Relaxed structures: In4AsSb3

Biaxial strain was applied to In4AsSb3 in the (001) plane. Positive strain is tensile. The atoms and the rest of the lattice relaxed, so that the only stress is the imposed one.

In4AsSb3 (Pmm2), relaxed in vdW-DF2 (VASP):
{"group": "Pmm2", "cell": {"a": 4.765, "b": 9.545, "c": 6.699}, "sites": [["As", "1a", 0, 0, 0.2496], ["In", "1c", 0.5, 0, 0.478], ["In", "1d", 0.5, 0.5, 0.5076], ["In", "2g", 0, 0.2379, 0.0081], ["Sb", "1b", 0, 0.5, 0.2494], ["Sb", "2h", 0.5, 0.2434, 0.7496]]}

In4AsSb3 (Pmm2), relaxed in HSE06 (our DFT code):
{"group": "Pmm2", "cell": {"a": 4.556, "b": 9.093, "c": 6.409}, "sites": [["As", "1a", 0, 0, 0.2507], ["In", "1c", 0.5, 0, 0.4776], ["In", "1d", 0.5, 0.5, 0.5066], ["In", "2g", 0, 0.2377, 0.0076], ["Sb", "1b", 0, 0.5, 0.2496], ["Sb", "2h", 0.5, 0.2431, 0.7502]]}

In4AsSb3 (Pmm2), relaxed in LDA (CP2K):
{"group": "Pmm2", "cell": {"a": 4.501, "b": 9.018, "c": 6.338}, "sites": [["As", "1a", 0, 0, 0.2504], ["In", "1c", 0.5, 0, 0.4769], ["In", "1d", 0.5, 0.5, 0.5079], ["In", "2g", 0, 0.2379, 0.0084], ["Sb", "1b", 0, 0.5, 0.2489], ["Sb", "2h", 0.5, 0.2429, 0.7496]]}

In4AsSb3 (Pmm2), -2% biaxial strain in the (001) plane, relaxed in r2SCAN (our DFT code):
{"group": "Pmm2", "cell": {"a": 4.467, "b": 8.954, "c": 6.567}, "sites": [["As", "1a", 0, 0, 0.2496], ["In", "1c", 0.5, 0, 0.4757], ["In", "1d", 0.5, 0.5, 0.509], ["In", "2g", 0, 0.2378, 0.0087], ["Sb", "1b", 0, 0.5, 0.2496], ["Sb", "2h", 0.5, 0.242, 0.7494]]}

In4AsSb3 (Pmm2), -2% biaxial strain in the (001) plane, relaxed in PBEsol (our DFT code):
{"group": "Pmm2", "cell": {"a": 4.445, "b": 8.911, "c": 6.53}, "sites": [["As", "1a", 0, 0, 0.2497], ["In", "1c", 0.5, 0, 0.4756], ["In", "1d", 0.5, 0.5, 0.5091], ["In", "2g", 0, 0.2379, 0.0086], ["Sb", "1b", 0, 0.5, 0.2495], ["Sb", "2h", 0.5, 0.2419, 0.7494]]}

In4AsSb3 (Pmm2), -2% biaxial strain in the (001) plane, relaxed in HSE06 (our DFT code):
{"group": "Pmm2", "cell": {"a": 4.464, "b": 8.912, "c": 6.541}, "sites": [["As", "1a", 0, 0, 0.2502], ["In", "1c", 0.5, 0, 0.477], ["In", "1d", 0.5, 0.5, 0.5073], ["In", "2g", 0, 0.2381, 0.0075], ["Sb", "1b", 0, 0.5, 0.2502], ["Sb", "2h", 0.5, 0.2424, 0.7502]]}

In4AsSb3 (Pmm2), -1% biaxial strain in the (001) plane, relaxed in r2SCAN (our DFT code):
{"group": "Pmm2", "cell": {"a": 4.513, "b": 9.046, "c": 6.5}, "sites": [["As", "1a", 0, 0, 0.2498], ["In", "1c", 0.5, 0, 0.4759], ["In", "1d", 0.5, 0.5, 0.5086], ["In", "2g", 0, 0.2376, 0.0087], ["Sb", "1b", 0, 0.5, 0.2492], ["Sb", "2h", 0.5, 0.2424, 0.7495]]}

In4AsSb3 (Pmm2), -1% biaxial strain in the (001) plane, relaxed in PBEsol (our DFT code):
{"group": "Pmm2", "cell": {"a": 4.491, "b": 9.002, "c": 6.461}, "sites": [["As", "1a", 0, 0, 0.25], ["In", "1c", 0.5, 0, 0.4759], ["In", "1d", 0.5, 0.5, 0.5087], ["In", "2g", 0, 0.2377, 0.0087], ["Sb", "1b", 0, 0.5, 0.2491], ["Sb", "2h", 0.5, 0.2423, 0.7494]]}

In4AsSb3 (Pmm2), -1% biaxial strain in the (001) plane, relaxed in HSE06 (our DFT code):
{"group": "Pmm2", "cell": {"a": 4.51, "b": 9.003, "c": 6.474}, "sites": [["As", "1a", 0, 0, 0.2504], ["In", "1c", 0.5, 0, 0.4774], ["In", "1d", 0.5, 0.5, 0.5069], ["In", "2g", 0, 0.2379, 0.0075], ["Sb", "1b", 0, 0.5, 0.2499], ["Sb", "2h", 0.5, 0.2428, 0.7502]]}

In4AsSb3 (Pmm2), +1% biaxial strain in the (001) plane, relaxed in r2SCAN (our DFT code):
{"group": "Pmm2", "cell": {"a": 4.604, "b": 9.228, "c": 6.357}, "sites": [["As", "1a", 0, 0, 0.2504], ["In", "1c", 0.5, 0, 0.4764], ["In", "1d", 0.5, 0.5, 0.5078], ["In", "2g", 0, 0.2373, 0.0087], ["Sb", "1b", 0, 0.5, 0.2488], ["Sb", "2h", 0.5, 0.243, 0.7496]]}

In4AsSb3 (Pmm2), +1% biaxial strain in the (001) plane, relaxed in PBEsol (our DFT code):
{"group": "Pmm2", "cell": {"a": 4.582, "b": 9.184, "c": 6.313}, "sites": [["As", "1a", 0, 0, 0.2507], ["In", "1c", 0.5, 0, 0.4764], ["In", "1d", 0.5, 0.5, 0.5077], ["In", "2g", 0, 0.2374, 0.0087], ["Sb", "1b", 0, 0.5, 0.2485], ["Sb", "2h", 0.5, 0.2431, 0.7496]]}

In4AsSb3 (Pmm2), +1% biaxial strain in the (001) plane, relaxed in HSE06 (our DFT code):
{"group": "Pmm2", "cell": {"a": 4.601, "b": 9.185, "c": 6.357}, "sites": [["As", "1a", 0, 0, 0.2512], ["In", "1c", 0.5, 0, 0.4781], ["In", "1d", 0.5, 0.5, 0.5063], ["In", "2g", 0, 0.2373, 0.0078], ["Sb", "1b", 0, 0.5, 0.2488], ["Sb", "2h", 0.5, 0.2433, 0.75]]}

In4AsSb3 (Pmm2), +2% biaxial strain in the (001) plane, relaxed in r2SCAN (our DFT code):
{"group": "Pmm2", "cell": {"a": 4.649, "b": 9.32, "c": 6.285}, "sites": [["As", "1a", 0, 0, 0.2508], ["In", "1c", 0.5, 0, 0.4766], ["In", "1d", 0.5, 0.5, 0.5073], ["In", "2g", 0, 0.2372, 0.0087], ["Sb", "1b", 0, 0.5, 0.2485], ["Sb", "2h", 0.5, 0.2433, 0.7497]]}

In4AsSb3 (Pmm2), +2% biaxial strain in the (001) plane, relaxed in PBEsol (our DFT code):
{"group": "Pmm2", "cell": {"a": 4.627, "b": 9.275, "c": 6.239}, "sites": [["As", "1a", 0, 0, 0.2511], ["In", "1c", 0.5, 0, 0.4767], ["In", "1d", 0.5, 0.5, 0.5072], ["In", "2g", 0, 0.2372, 0.0088], ["Sb", "1b", 0, 0.5, 0.2482], ["Sb", "2h", 0.5, 0.2434, 0.7497]]}

In4AsSb3 (Pmm2), +2% biaxial strain in the (001) plane, relaxed in vdW-DF2 (VASP):
{"group": "Pmm2", "cell": {"a": 4.861, "b": 9.735, "c": 6.558}, "sites": [["As", "1a", 0, 0, 0.2504], ["In", "1c", 0.5, 0, 0.4786], ["In", "1d", 0.5, 0.5, 0.5065], ["In", "2g", 0, 0.2374, 0.0081], ["Sb", "1b", 0, 0.5, 0.2487], ["Sb", "2h", 0.5, 0.2439, 0.7497]]}

In4AsSb3 (Pmm2), +2% biaxial strain in the (001) plane, relaxed in HSE06 (our DFT code):
{"group": "Pmm2", "cell": {"a": 4.646, "b": 9.276, "c": 6.303}, "sites": [["As", "1a", 0, 0, 0.2512], ["In", "1c", 0.5, 0, 0.4774], ["In", "1d", 0.5, 0.5, 0.5066], ["In", "2g", 0, 0.2373, 0.0082], ["Sb", "1b", 0, 0.5, 0.2488], ["Sb", "2h", 0.5, 0.2435, 0.7499]]}

In4AsSb3 (Pmm2), +2% biaxial strain in the (001) plane, relaxed in LDA (CP2K):
{"group": "Pmm2", "cell": {"a": 4.591, "b": 9.198, "c": 6.189}, "sites": [["As", "1a", 0, 0, 0.251], ["In", "1c", 0.5, 0, 0.4772], ["In", "1d", 0.5, 0.5, 0.5071], ["In", "2g", 0, 0.2377, 0.0084], ["Sb", "1b", 0, 0.5, 0.2485], ["Sb", "2h", 0.5, 0.2435, 0.7497]]}

In4AsSb3 (Pmm2), +2% biaxial strain in the (001) plane, other dimensions held, relaxed in r2SCAN (our DFT code):
{"group": "Pmm2", "cell": {"a": 4.649, "b": 9.32, "c": 6.432}, "sites": [["As", "1a", 0, 0, 0.25], ["In", "1c", 0.5, 0, 0.4771], ["In", "1d", 0.5, 0.5, 0.5074], ["In", "2g", 0, 0.2373, 0.0085], ["Sb", "1b", 0, 0.5, 0.2491], ["Sb", "2h", 0.5, 0.2432, 0.7496]]}

In4AsSb3 (Pmm2), +2% biaxial strain in the (001) plane, other dimensions held, relaxed in PBEsol (our DFT code):
{"group": "Pmm2", "cell": {"a": 4.627, "b": 9.275, "c": 6.391}, "sites": [["As", "1a", 0, 0, 0.2503], ["In", "1c", 0.5, 0, 0.4771], ["In", "1d", 0.5, 0.5, 0.5073], ["In", "2g", 0, 0.2374, 0.0085], ["Sb", "1b", 0, 0.5, 0.2489], ["Sb", "2h", 0.5, 0.2433, 0.7497]]}

In4AsSb3 (Pmm2), +2% biaxial strain in the (001) plane, other dimensions held, relaxed in HSE06 (our DFT code):
{"group": "Pmm2", "cell": {"a": 4.646, "b": 9.276, "c": 6.411}, "sites": [["As", "1a", 0, 0, 0.2505], ["In", "1c", 0.5, 0, 0.4776], ["In", "1d", 0.5, 0.5, 0.5066], ["In", "2g", 0, 0.2375, 0.0079], ["Sb", "1b", 0, 0.5, 0.2495], ["Sb", "2h", 0.5, 0.2434, 0.75]]}
